Relaxed structures: Ge3Si

The amount of Bi in Ge3Si was varied, by putting it in place of one Ge atom (site 3 of 3) in cells of 32, 16 and 8 atoms. In each cell the atoms and the lattice relaxed.

Ge3Si (C2/m), relaxed in PBEsol (GPAW):
{"group": "C2/m", "cell": {"a": 13.174, "b": 3.979, "c": 6.874, "beta": 100.1}, "sites": [["Ge", "4i", 0.0948, 0, 0.5286], ["Ge", "4i", 0.095, 0.5, 0.0349], ["Ge", "4i", 0.1593, 0.5, 0.7196], ["Si", "4i", 0.1554, 0, 0.2184]]}

Bi substituting for Ge (site 3 of 3) in Ge3Si (C2/m), 4.17% Bi, relaxed in PBEsol (GPAW):
32
Lattice="5.4502 -2.0167 6.8397 6.6493 5.9829 -0.01 -7.8882 2.016 6.852" pbc="T T T"
Ge 4.202 3.989 1.927
Ge 4.82 1.995 3.232
Ge 4.814 5.972 3.234
Ge 0.624 -0.018 3.596
Ge 0.863 3.981 3.649
Ge 1.274 1.94 4.944
Ge 7.889 3.978 4.915
Ge 1.273 6.021 4.949
Si 3.64 1.973 5.342
Si 10.267 3.962 5.319
Si 3.641 6.024 5.34
Si -3.147 4.008 5.536
Ge 4.209 4 6.546
Ge 4.234 -0.031 6.568
Ge -2.464 6.046 6.641
Ge -2.44 1.993 6.668
Ge 6.66 -0.042 7.091
Ge 0.011 2 7.078
Ge 6.639 3.966 7.06
Ge -0.02 5.997 7.065
Si 0.538 -0.02 8.324
Si -6.069 1.997 8.346
Si 7.293 1.973 8.296
Si 0.534 4.009 8.33
Ge 2.908 -0.185 8.633
Ge 2.903 4.184 8.625
Ge -3.695 2.016 8.795
Bi 3.616 2.002 10.062
Ge 3.594 6.024 10.088
Ge -0.596 -0.018 10.461
Ge -0.613 3.993 10.464
Ge -0.024 1.989 11.784

Bi substituting for Ge (site 3 of 3) in Ge3Si (C2/m), 8.33% Bi, relaxed in PBEsol (GPAW):
16
Lattice="-6.6975 -2.0344 0.0025 1.2288 4.0407 -6.8806 1.2137 -4.0469 -6.8869" pbc="T T T"
Si -2.483 -2.021 -12.272
Ge 0.61 -0.013 -10.483
Ge -3.619 -2.024 -10.13
Ge -3.023 -4.014 -8.771
Ge -2.973 -0.04 -8.784
Si -0.593 -0.007 -8.375
Ge 0 -2.016 -7.151
Ge 0.012 2.002 -7.128
Ge -4.291 -4.058 -6.634
Ge -4.236 -0.004 -6.631
Si -3.68 -2.047 -5.414
Ge -1.312 -2.229 -5.089
Ge -1.313 2.193 -5.057
Bi -0.621 -0.025 -3.667
Ge -4.618 -2.022 -3.194
Si -1.9 0.001 -1.338

Bi substituting for Ge (site 3 of 3) in Ge3Si (C2/m), 16.7% Bi, relaxed in PBEsol (GPAW):
8
Lattice="0 4.0499 0 -1.2475 0 6.9953 6.8836 -2.0249 0.0037" pbc="T T T"
Ge 1.215 2.025 0.249
Si 1.82 0 1.482
Ge 4.199 0 1.71
Bi 5.023 2.025 3.322
Ge 0.922 0 3.74
Ge 1.317 2.025 5.117
Si 3.651 2.025 5.643
Ge 4.398 0 6.732
